Relaxed structures: LaRhGa3

Films of LaRhGa3 with (100) faces were cut to different thicknesses. Each has the bulk's composition, and bare surfaces. The in-plane lattice was held at the bulk's, and all atoms relaxed.

The (100) surface of LaRhGa3 (I4mm), 4.3 Å film, relaxed in r2SCAN:
10
Lattice="4.3339 0 0 0 10.5176 0 0 0 15.1481" pbc="T T F"
Ga 2.167 1.068 6.348
Ga 0 2.472 6.258
Ga 0 7.895 6.505
La 2.167 5.152 6.678
Rh 2.167 9.157 6.871
Rh 0 3.898 8.277
La 0 10.411 8.47
Ga 2.167 2.636 8.643
Ga 0 6.327 8.8
Ga 2.167 7.731 8.89

The (100) surface of LaRhGa3 (I4mm), 4.3 Å film, relaxed in PBEsol:
10
Lattice="4.2964 0 0 0 10.4419 0 0 0 15.1481" pbc="T T F"
Ga 0 2.467 6.224
Ga 2.148 1.04 6.289
Ga 0 7.822 6.546
La 2.148 5.146 6.737
Rh 2.148 9.084 6.899
Rh 0 3.863 8.25
La 0 10.367 8.411
Ga 2.148 2.601 8.602
Ga 0 6.261 8.859
Ga 2.148 7.688 8.924

The (100) surface of LaRhGa3 (I4mm), 6.4 Å film, relaxed in r2SCAN:
15
Lattice="4.3339 0 0 0 10.5176 0 0 0 17.2963" pbc="T T F"
Ga 0 7.871 6.351
Ga 2.167 1.022 6.47
Rh 2.167 9.077 6.506
Ga 0 2.507 6.602
La 2.167 5.222 6.683
Ga 2.167 2.546 8.648
Rh 0 3.943 8.648
Ga 0 6.39 8.648
Ga 2.167 7.878 8.648
La 0 10.336 8.648
La 2.167 5.222 10.614
Ga 0 2.507 10.694
Ga 2.167 1.022 10.826
Rh 2.167 9.077 10.79
Ga 0 7.871 10.945

The (100) surface of LaRhGa3 (I4mm), 6.4 Å film, relaxed in PBEsol:
15
Lattice="4.2964 0 0 0 10.4419 0 0 0 17.2963" pbc="T T F"
Ga 0 7.81 6.378
Ga 2.148 1.017 6.452
Rh 2.148 9.019 6.531
Ga 0 2.516 6.59
La 2.148 5.179 6.716
Ga 2.148 2.509 8.648
Rh 0 3.912 8.648
Ga 0 6.342 8.648
Ga 2.148 7.8 8.648
La 0 10.253 8.648
La 2.148 5.179 10.581
Ga 0 2.516 10.706
Ga 2.148 1.017 10.844
Rh 2.148 9.019 10.766
Ga 0 7.81 10.919

The (100) surface of LaRhGa3 (I4mm), 8.6 Å film, relaxed in r2SCAN:
20
Lattice="4.3339 0 0 0 10.5176 0 0 0 19.4444" pbc="T T F"
Ga 2.167 1.099 6.338
Ga 0 2.513 6.307
Ga 0 7.872 6.471
La 2.167 5.202 6.667
Rh 2.167 9.102 6.664
Rh 0 3.823 8.402
La 0 10.422 8.529
Ga 2.167 2.563 8.659
Ga 0 6.257 8.716
Ga 2.167 7.893 8.81
Ga 0 2.634 10.634
Ga 2.167 0.998 10.728
Ga 0 7.822 10.786
La 2.167 5.164 10.915
Rh 2.167 9.082 11.042
Rh 0 3.843 12.78
La 0 10.461 12.778
Ga 2.167 2.614 12.974
Ga 0 6.358 13.106
Ga 2.167 7.772 13.137

The (100) surface of LaRhGa3 (I4mm), 8.6 Å film, relaxed in PBEsol:
20
Lattice="4.2964 0 0 0 10.4419 0 0 0 19.4444" pbc="T T F"
Ga 2.148 1.056 6.325
Ga 0 2.497 6.315
Ga 0 7.805 6.507
La 2.148 5.197 6.722
Rh 2.148 9.029 6.712
Rh 0 3.817 8.386
La 0 10.336 8.532
Ga 2.148 2.545 8.615
Ga 0 6.226 8.762
Ga 2.148 7.831 8.855
Ga 0 2.61 10.589
Ga 2.148 1.005 10.683
Ga 0 7.766 10.83
La 2.148 5.115 10.912
Rh 2.148 9.038 11.059
Rh 0 3.808 12.733
La 0 10.418 12.723
Ga 2.148 2.584 12.937
Ga 0 6.277 13.119
Ga 2.148 7.718 13.13
